Relaxed structures: NaSb

The crystal structure of NaSb was changed from P21/c to wurtzite, NiAs type, rocksalt or zinc blende. The composition was held, and the atoms and the lattice relaxed within each structure's symmetry.

NaSb (P21/c), relaxed in r2SCAN (our DFT code):
{"group": "P2_1/c", "cell": {"a": 6.791, "b": 6.336, "c": 12.477, "beta": 117.26}, "sites": [["Na", "4e", 0.2292, 0.6007, 0.326], ["Na", "4e", 0.2337, 0.1628, 0.5402], ["Sb", "4e", 0.2928, 0.6619, 0.6047], ["Sb", "4e", 0.3062, 0.0983, 0.2958]]}

NaSb (P63/mmc), unstable to distortion according to a learned potential, relaxed in r2SCAN (our DFT code):
{"group": "P6_3/mmc", "cell": {"a": 5.324, "c": 5.968}, "sites": [["Na", "2d", "1/3", "2/3", 0.75], ["Sb", "2c", "1/3", "2/3", 0.25]]}

NaSb (P63/mmc), unstable to distortion according to a learned potential, relaxed in PBE+D3(BJ) (CP2K):
{"group": "P6_3/mmc", "cell": {"a": 5.264, "c": 5.983}, "sites": [["Na", "2d", "1/3", "2/3", 0.75], ["Sb", "2c", "1/3", "2/3", 0.25]]}

NaSb (Fm-3m), unstable to distortion according to a learned potential, relaxed in r2SCAN (our DFT code):
{"group": "Fm-3m", "cell": {"a": 6.227}, "sites": [["Na", "4a", 0, 0, 0], ["Sb", "4b", 0, 0, 0.5]]}

NaSb (Fm-3m), unstable to distortion according to a learned potential, relaxed in PBEsol (our DFT code):
{"group": "Fm-3m", "cell": {"a": 6.153}, "sites": [["Na", "4a", 0, 0, 0], ["Sb", "4b", 0, 0, 0.5]]}

NaSb (Fm-3m), unstable to distortion according to a learned potential, relaxed in PBE+D3(BJ) (CP2K):
{"group": "Fm-3m", "cell": {"a": 6.148}, "sites": [["Na", "4a", 0, 0, 0], ["Sb", "4b", 0, 0, 0.5]]}

NaSb (F-43m), unstable to distortion according to a learned potential, relaxed in r2SCAN (our DFT code):
{"group": "F-43m", "cell": {"a": 6.947}, "sites": [["Na", "4a", 0, 0, 0], ["Sb", "4d", 0.25, 0.25, 0.75]]}

NaSb (F-43m), unstable to distortion according to a learned potential, relaxed in PBEsol (our DFT code):
{"group": "F-43m", "cell": {"a": 6.87}, "sites": [["Na", "4a", 0, 0, 0], ["Sb", "4d", 0.25, 0.25, 0.75]]}

NaSb (F-43m), unstable to distortion according to a learned potential, relaxed in PBE+D3(BJ) (CP2K):
{"group": "F-43m", "cell": {"a": 6.852}, "sites": [["Na", "4a", 0, 0, 0], ["Sb", "4d", 0.25, 0.25, 0.75]]}
